Tl2PdCl3Br (Amm2)

The starting structure is a calculated one from the Open Quantum Materials Database.

Structure relaxed by r2SCAN in our DFT code. Also run on that structure: the hybrid HSE06 (our DFT code). Relaxed separately: PBEsol (our DFT code).

Computing times, on virtual CPUs of a shared AMD EPYC server
Method | k-points | One run
r2SCAN (our DFT code) | 6×4×4 | 51 s on 1 CPU
PBEsol (our DFT code) | 6×4×4 | 41 s on 1 CPU
TASK (VASP) | 6×4×4 | not given
r2SCAN (our DFT code, second run) | 6×4×4 | 29 s on 1 CPU
HSE06 (our DFT code) | 3×2×2 | 34 s on 1 CPU
DSH+SOC (our DFT code) | 3×2×2 | 5 min on 2 CPUs
PBEsol+DMFT (w2dynamics) | 8×6×6 | not given
One run is the wall time to compute the 7-atom cell from scratch, at fixed geometry with those k-points, plus any analysis of its bands, orbitals and charges, which differs between methods. One run of DSH+SOC (our DFT code) leaves out the run for its permittivity. DMFT's k-points and times are for primitive cells, which can have fewer atoms, and one run covers its bands and all the iterations of its loop.

Spin-orbit coupling is left out of the properties listed below, though the crystal holds Tl. The formation energy's elemental references include the Br2 molecule.

The crystal is orthorhombic (Amm2). Its primitive cell in JSON:
{"lattice_angstrom": [[0.0, 0.0, -4.2327], [5.03, 5.2292, 0.0], [5.03, -5.2292, 0.0]], "species": ["Cl", "Cl", "Cl", "Br", "Pd", "Tl", "Tl"], "fractional": [[0.5, 0.0181, 0.0181], [0.5, 0.4711, 0.028], [0.5, 0.028, 0.4711], [0.5, 0.493, 0.493], [0.5, 0.25, 0.25], [0.0, 0.2411, 0.7574], [0.0, 0.7574, 0.2411]]}

Property | r2SCAN | HSE06 | PBEsol
Band gap (eV) | 1.08 | 1.97 | 0.69
Formation energy (eV/atom) | −0.972 | n/a | −0.809
Volume per atom (Å³) | 31.81 | n/a | 30.29
Mean static permittivity | 11.7 | n/a | 13.0
Bulk modulus (GPa) | n/a | n/a | 17
Harmonic-mean electron mass (m_e) | 0.860 | n/a | 0.754

In r2SCAN the gap is indirect; the valence edge is mainly Cl p, Tl s and Pd d; the conduction edge is mainly Pd d and Cl p. The hybrid DSH+SOC in our DFT code disagrees on the band gap, giving 3.28 eV. TASK in the program VASP disagrees on the harmonic-mean electron mass, giving 1.294 m_e. Dynamical mean-field theory (PBEsol+DMFT in w2dynamics; U = 5.2 eV and J = 0.7 eV on Pd d; a static U of 3 eV on Br p and 4 eV on Cl p) describes the paramagnet at 600 K. Such results depend on U and J, and a gap is typically 0.6 eV off. The paramagnet is an insulator, whose states are 26% Pd d just below the gap and 44% just above. It has a gap of about 0.9 eV and no large unscreened d moment.

At 0 K, r2SCAN finds no imaginary vibration at the zone centre.